Relaxed structures: Ge5Si9

The amount of Mg in Ge5Si9 was varied, by putting it in place of one Si atom (site 4 of 5) in cells of 28 and 14 atoms. In each cell the atoms and the lattice relaxed.

Ge5Si9 (C2), relaxed in LDA (VASP):
{"group": "C2", "cell": {"a": 12.282, "b": 5.493, "c": 8.685, "beta": 98.14}, "sites": [["Ge", "2b", 0, 0.2494, 0.5], ["Ge", "4c", 0.0723, 0.75, 0.2151], ["Ge", "4c", 0.1435, 0.2504, 0.9269], ["Si", "2a", 0, 0.4994, 0], ["Si", "4c", 0.0733, 0.9946, 0.7127], ["Si", "4c", 0.1455, 0.499, 0.4304], ["Si", "4c", 0.2144, 0.7499, 0.6409], ["Si", "4c", 0.2151, 0.0067, 0.1463]]}

Mg substituting for Si (site 4 of 5) in Ge5Si9 (C2), 5.56% Mg, relaxed in PBE (GPAW):
28
Lattice="6.2483 -2.8295 -0.0088 4.9748 2.8039 8.7555 -1.2496 -5.6314 8.7664" pbc="T T T"
Ge 4.298 -1.553 0.709
Ge 0.635 -1.424 1.891
Si 4.965 -2.91 2.566
Si 1.286 -2.832 3.779
Ge 5.622 -1.366 4.335
Si 3.695 -0.003 4.968
Si 1.844 -1.383 5.595
Si 6.252 -2.82 6.167
Ge 4.335 -4.122 6.78
Ge 4.343 1.39 6.867
Si 2.465 -2.757 7.443
Si 8.712 -0.01 7.486
Ge 0.737 -4.338 8.079
Ge 6.842 -1.443 8.097
Mg 5.007 -5.648 8.745
Si 4.978 -0.021 8.752
Ge 3.082 -1.414 9.399
Si 1.282 -5.631 10.04
Si 7.498 -2.769 10.039
Ge 5.638 -4.127 10.743
Si 3.705 -2.816 11.308
Si 1.864 -4.225 11.888
Si 8.086 -1.448 11.931
Si 6.301 -5.631 12.514
Ge 4.34 -1.398 13.18
Si 8.671 -2.84 13.767
Si 6.873 -4.278 14.386
Si 5.03 -2.905 14.98

Mg substituting for Si (site 4 of 5) in Ge5Si9 (C2), 11.1% Mg, relaxed in PBE (GPAW):
14
Lattice="0 -5.7169 0 -6.2332 2.8584 -0.0351 1.197 0 -8.7957" pbc="T T T"
Ge -0.74 -4.463 -8.113
Si -2.451 -2.824 -7.52
Ge -4.332 1.517 -6.827
Si -0.032 -0.031 -6.179
Si -1.885 -1.426 -5.65
Si -3.693 0.019 -5.031
Ge 0.599 -4.196 -4.398
Si -1.343 -2.839 -3.8
Si -3.151 1.433 -3.18
Si -5.004 -2.889 -2.652
Ge -0.704 -1.341 -2.004
Si -2.585 0.035 -1.311
Ge -4.296 -1.605 -0.718
Mg 0 -2.828 0

Mg substituting for Si (site 4 of 5) in Ge5Si9 (C2), 11.1% Mg, relaxed in LDA (VASP):
14
Lattice="0 -5.6617 0 -6.1158 2.8309 -0.0485 1.1547 0 -8.6325" pbc="T T T"
Ge -0.722 -4.436 -7.974
Si -2.393 -2.799 -7.395
Ge -4.242 1.509 -6.716
Si -0.026 -0.026 -6.063
Si -1.847 -1.415 -5.552
Si -3.631 0.015 -4.957
Ge 0.577 -4.146 -4.316
Si -1.33 -2.816 -3.724
Si -3.114 1.416 -3.13
Si -4.935 -2.857 -2.618
Ge -0.719 -1.321 -1.965
Si -2.568 0.032 -1.286
Ge -4.239 -1.605 -0.707
Mg 0 -2.783 0
